Relaxed structures: Al

In pure Al, a fraction x of the Al atoms was replaced by Ga. Every composition used one cell of 8 atoms, and the atoms and the lattice relaxed.

Al (Fm-3m), relaxed in PBEsol (SIESTA):
{"group": "Fm-3m", "cell": {"a": 4.001}, "sites": [["Al", "4a", 0, 0, 0]]}

Al7Ga (Fm-3m), relaxed in r2SCAN (VASP):
{"group": "Fm-3m", "cell": {"a": 7.992}, "sites": [["Al", "4b", 0, 0, 0.5], ["Al", "24d", 0, 0.25, 0.25], ["Ga", "4a", 0, 0, 0]]}

Al7Ga (Fm-3m), relaxed in PBE (GPAW):
{"group": "Fm-3m", "cell": {"a": 8.122}, "sites": [["Al", "4b", 0, 0, 0.5], ["Al", "24d", 0, 0.25, 0.25], ["Ga", "4a", 0, 0, 0]]}

Al7Ga (Fm-3m), relaxed in PBEsol (SIESTA):
{"group": "Fm-3m", "cell": {"a": 8.022}, "sites": [["Al", "4b", 0, 0, 0.5], ["Al", "24d", 0, 0.25, 0.25], ["Ga", "4a", 0, 0, 0]]}

AlGa (P4/mmm), relaxed in r2SCAN (VASP):
{"group": "P4/mmm", "cell": {"a": 2.921, "c": 3.866}, "sites": [["Al", "1d", 0.5, 0.5, 0.5], ["Ga", "1a", 0, 0, 0]]}

AlGa (P4/mmm), relaxed in PBEsol (SIESTA):
{"group": "P4/mmm", "cell": {"a": 2.936, "c": 3.894}, "sites": [["Al", "1d", 0.5, 0.5, 0.5], ["Ga", "1a", 0, 0, 0]]}

AlGa3 (Pm-3m), relaxed in r2SCAN (VASP):
{"group": "Pm-3m", "cell": {"a": 4.088}, "sites": [["Al", "1b", 0.5, 0.5, 0.5], ["Ga", "3d", 0, 0, 0.5]]}

AlGa3 (Pm-3m), relaxed in PBE (GPAW):
{"group": "Pm-3m", "cell": {"a": 4.185}, "sites": [["Al", "1b", 0.5, 0.5, 0.5], ["Ga", "3d", 0, 0, 0.5]]}

AlGa3 (Pm-3m), relaxed in PBEsol (SIESTA):
{"group": "Pm-3m", "cell": {"a": 4.116}, "sites": [["Al", "1b", 0.5, 0.5, 0.5], ["Ga", "3d", 0, 0, 0.5]]}

Ga (Fm-3m), relaxed in PBE (GPAW):
{"group": "Fm-3m", "cell": {"a": 4.235}, "sites": [["Ga", "4a", 0, 0, 0]]}

Ga (Fm-3m), relaxed in PBEsol (SIESTA):
{"group": "Fm-3m", "cell": {"a": 4.171}, "sites": [["Ga", "4a", 0, 0, 0]]}
